Relaxed structures: HfSnO4

Films of HfSnO4 with (010) faces were cut to different thicknesses. Each has the bulk's composition, and bare surfaces. Indices refer to the conventional cell of the ordered crystal (Cmmm). On the tetragonal axes of the simpler crystal in which Sn and Hf aren't told apart, (010) is of the type {110}. The in-plane lattice was held at the bulk's, and all atoms relaxed.

The (010) surface of HfSnO4 (Cmmm), 13.6 Å film, relaxed in PBEsol (GPAW):
24
Lattice="6.7856 0 0 0 3.1993 0 0 0 25.9019" pbc="T T F"
O 0 0 6.373
Sn 0 1.6 7.54
O 2.124 1.6 7.734
O 4.661 1.6 7.734
Hf 3.393 0 8.04
O 0 0 9.047
O 3.393 0 10.008
Hf 0 0 11.059
O 1.338 1.6 11.211
O 5.448 1.6 11.211
Sn 3.393 1.6 11.403
O 3.393 0 12.664
O 0 0 13.238
Sn 0 1.6 14.499
O 2.055 1.6 14.691
O 4.73 1.6 14.691
Hf 3.393 0 14.843
O 0 0 15.894
O 3.393 0 16.855
Hf 0 0 17.862
O 1.268 1.6 18.168
O 5.517 1.6 18.168
Sn 3.393 1.6 18.362
O 3.393 0 19.529
